Relaxed structures: Fe3CoPtNi3

In Fe3CoPtNi3, one Ni atom in 12 (next to 4 Fe, 4 Ni and 4 Pt) was replaced by Li, Cu or Pd. All runs used one cell of 32 atoms, in which the atoms and the lattice relaxed.

Fe3CoPtNi3 (P4mm), spin-polarized, relaxed in PBEsol:
{"group": "P4mm", "cell": {"a": 3.543, "c": 7.255}, "sites": [["Co", "1b", 0.5, 0.5, 0.7551], ["Fe", "1a", 0, 0, 0.76], ["Fe", "2c", 0, 0.5, 0.5046], ["Ni", "1a", 0, 0, 0.2498], ["Ni", "2c", 0, 0.5, 0.9897], ["Pt", "1b", 0.5, 0.5, 0.2466]]}

Fe3CoPtNi3 (P4mm), spin-polarized, relaxed in r2SCAN:
{"group": "P4mm", "cell": {"a": 3.571, "c": 7.37}, "sites": [["Co", "1a", 0, 0, 0.7574], ["Fe", "1b", 0.5, 0.5, 0.7623], ["Fe", "2c", 0, 0.5, 0.5029], ["Ni", "1b", 0.5, 0.5, 0.2442], ["Ni", "2c", 0, 0.5, 0.9927], ["Pt", "1a", 0, 0, 0.2451]]}

Li substituting for Ni (next to 4 Fe, 4 Ni and 4 Pt) in Fe3CoPtNi3 (P4mm), 1 in 12, spin-polarized, relaxed in PBEsol:
{"group": "I4mm", "cell": {"a": 7.075, "c": 14.561}, "sites": [["Co", "8c", 0.2499, 0.2499, 0.1223], ["Fe", "2a", 0, 0, 0.1202], ["Fe", "2a", 0, 0, 0.6183], ["Fe", "4b", 0, 0.5, 0.1198], ["Fe", "8d", 0, 0.2489, 0.7473], ["Fe", "8d", 0, 0.2521, 0.2469], ["Li", "2a", 0, 0, 0.3835], ["Ni", "2a", 0, 0, 0.8746], ["Ni", "4b", 0, 0.5, 0.3745], ["Ni", "8d", 0, 0.2499, 0.0047], ["Ni", "8d", 0, 0.2534, 0.5059], ["Pt", "8c", 0.2477, 0.2477, 0.3765]]}

Li substituting for Ni (next to 4 Fe, 4 Ni and 4 Pt) in Fe3CoPtNi3 (P4mm), 1 in 12, spin-polarized, relaxed in r2SCAN:
{"group": "I4mm", "cell": {"a": 7.121, "c": 14.83}, "sites": [["Co", "8c", 0.2494, 0.2494, 0.1211], ["Fe", "2a", 0, 0, 0.1192], ["Fe", "2a", 0, 0, 0.6172], ["Fe", "4b", 0, 0.5, 0.1186], ["Fe", "8d", 0, 0.2492, 0.748], ["Fe", "8d", 0, 0.2523, 0.2477], ["Li", "2a", 0, 0, 0.3854], ["Ni", "2a", 0, 0, 0.878], ["Ni", "4b", 0, 0.5, 0.3777], ["Ni", "8d", 0, 0.2501, 0.0033], ["Ni", "8d", 0, 0.2541, 0.5046], ["Pt", "8c", 0.2476, 0.2476, 0.3772]]}

Cu substituting for Ni (next to 4 Fe, 4 Ni and 4 Pt) in Fe3CoPtNi3 (P4mm), 1 in 12, spin-polarized, relaxed in PBEsol:
{"group": "I4mm", "cell": {"a": 7.093, "c": 14.53}, "sites": [["Co", "8c", 0.2499, 0.2499, 0.1224], ["Cu", "2a", 0, 0, 0.3785], ["Fe", "2a", 0, 0, 0.1203], ["Fe", "2a", 0, 0, 0.6192], ["Fe", "4b", 0, 0.5, 0.1197], ["Fe", "8d", 0, 0.2495, 0.7472], ["Fe", "8d", 0, 0.2514, 0.2474], ["Ni", "2a", 0, 0, 0.8748], ["Ni", "4b", 0, 0.5, 0.3748], ["Ni", "8d", 0, 0.2498, 0.0053], ["Ni", "8d", 0, 0.2521, 0.5056], ["Pt", "8c", 0.2493, 0.2493, 0.8766]]}

Cu substituting for Ni (next to 4 Fe, 4 Ni and 4 Pt) in Fe3CoPtNi3 (P4mm), 1 in 12, spin-polarized, relaxed in r2SCAN:
{"group": "I4mm", "cell": {"a": 7.142, "c": 14.781}, "sites": [["Co", "8c", 0.2496, 0.2496, 0.1212], ["Cu", "2a", 0, 0, 0.3806], ["Fe", "2a", 0, 0, 0.1193], ["Fe", "2a", 0, 0, 0.6182], ["Fe", "4b", 0, 0.5, 0.1185], ["Fe", "8d", 0, 0.2498, 0.748], ["Fe", "8d", 0, 0.2515, 0.2483], ["Ni", "2a", 0, 0, 0.8778], ["Ni", "4b", 0, 0.5, 0.3779], ["Ni", "8d", 0, 0.2499, 0.0038], ["Ni", "8d", 0, 0.2523, 0.5043], ["Pt", "8c", 0.2495, 0.2495, 0.8773]]}

Pd substituting for Ni (next to 4 Fe, 4 Ni and 4 Pt) in Fe3CoPtNi3 (P4mm), 1 in 12, spin-polarized, relaxed in PBEsol:
{"group": "I4mm", "cell": {"a": 7.14, "c": 14.492}, "sites": [["Co", "8c", 0.2497, 0.2497, 0.6224], ["Fe", "2a", 0, 0, 0.1213], ["Fe", "2a", 0, 0, 0.6182], ["Fe", "4b", 0, 0.5, 0.1199], ["Fe", "8d", 0, 0.2486, 0.7466], ["Fe", "8d", 0, 0.2541, 0.2471], ["Ni", "2a", 0, 0, 0.8751], ["Ni", "4b", 0, 0.5, 0.3751], ["Ni", "8d", 0, 0.2491, 0.0063], ["Ni", "8d", 0, 0.2543, 0.5058], ["Pd", "2a", 0, 0, 0.3763], ["Pt", "8c", 0.244, 0.244, 0.8765]]}

Pd substituting for Ni (next to 4 Fe, 4 Ni and 4 Pt) in Fe3CoPtNi3 (P4mm), 1 in 12, spin-polarized, relaxed in r2SCAN:
{"group": "I4mm", "cell": {"a": 7.193, "c": 14.728}, "sites": [["Co", "8c", 0.2499, 0.2499, 0.6212], ["Fe", "2a", 0, 0, 0.1204], ["Fe", "2a", 0, 0, 0.617], ["Fe", "4b", 0, 0.5, 0.1187], ["Fe", "8d", 0, 0.2486, 0.7473], ["Fe", "8d", 0, 0.2542, 0.2481], ["Ni", "2a", 0, 0, 0.8786], ["Ni", "4b", 0, 0.5, 0.378], ["Ni", "8d", 0, 0.2491, 0.0049], ["Ni", "8d", 0, 0.2545, 0.5046], ["Pd", "2a", 0, 0, 0.3777], ["Pt", "8c", 0.2437, 0.2437, 0.8772]]}
